Computed properties of CuGaSeTe (R3m)

CuGaSeTe was modelled from InGaSeTe (R3m; itself made from InSe by substitution) by replacing In by Cu.

We optimised the atoms and lattice with plane-wave rVV10 in the DFT code, keeping the symmetry. For comparison we relaxed it with the hybrid HSE06+D3(BJ) and r2SCAN+D3(BJ).

Computing times, on virtual CPUs of a shared AMD EPYC server
Method | k-points | One run
rVV10 | 10×10×10 | 2.9 min on 1 CPU
r2SCAN+D3(BJ) | 10×10×10 | 2.2 min on 1 CPU
HSE12 | 6×6×6 | 2.4 min on 8 CPUs
HSE06+D3(BJ) | 10×10×10 | 1.9 min on 16 CPUs
One run is the wall time to compute the 8-atom cell from scratch, at fixed geometry with those k-points, plus any analysis of its bands, orbitals and charges, which differs between methods.

An atom moved by 0.8 Å as the cell relaxed, so its bonds may not be those that it was built with. A machine-learned potential finds that this structure, once disturbed, distorts and gains at least 160 meV per atom. HSE06+D3(BJ): In tests on layered crystals, this functional made a layer's own lattice about 1% too small, and put the layers about 3% too close. HSE06+D3(BJ) tends to make a metal's bands too wide and its moments too large, so a GGA is often nearer to measurement. The density of states is a broadened average over interpolated bands, and can be 20% or more from the value at the Fermi level itself. The geometry comes from the rVV10 functional, which tends to make lattice constants too large, by up to about 3%.

Method | Formation energy (eV/atom) | Volume per atom (Å³) | Density of states at E_F (states/eV per atom) | Highest phonon at Γ (cm⁻¹)
rVV10 | −0.121 | 25.42 | 0.61 | n/a
HSE06+D3(BJ) | −0.091 | 23.06 | 0.40 | n/a
r2SCAN+D3(BJ) | −0.148 | 24.08 | 0.49 | 246

It has no band gap in rVV10, and the states at the Fermi level are mainly Se p and Te p. It has none in HSE06+D3(BJ) either.

A sample of this composition has been made, with a cell that fits I-42d (Soepardjo, 2004).

At 0 K, r2SCAN+D3(BJ) finds it unstable, with imaginary vibration at the zone centre (down to 46i cm⁻¹).

The crystal is trigonal (R3m). Its primitive cell in POSCAR format:
CuGaSeTe
1.0
2.0502 3.5511 0
-2.0502 3.5511 0
0 -2.3674 13.9656
Ga Se Cu Te
2 2 2 2
Direct
0.9923 0.9923 0.977
0.4545 0.4545 0.3635
0.1788 0.1788 0.5363
0.0937 0.0937 0.281
0.9346 0.9346 0.8038
0.5158 0.5158 0.5474
0.6917 0.6917 0.075
0.581 0.581 0.7429